Relaxed structures: CsPbBr3

Hydrostatic pressure was applied to CsPbBr3. The atoms and the lattice relaxed at each pressure.

CsPbBr3 (Pm-3m), at 0.5 GPa, relaxed in PBE (VASP):
{"group": "Pm-3m", "cell": {"a": 5.959}, "sites": [["Br", "3c", 0, 0.5, 0.5], ["Cs", "1a", 0, 0, 0], ["Pb", "1b", 0.5, 0.5, 0.5]]}

CsPbBr3 (Pm-3m), at 1 GPa, relaxed in PBE (VASP):
{"group": "Pm-3m", "cell": {"a": 5.914}, "sites": [["Br", "3c", 0, 0.5, 0.5], ["Cs", "1a", 0, 0, 0], ["Pb", "1b", 0.5, 0.5, 0.5]]}
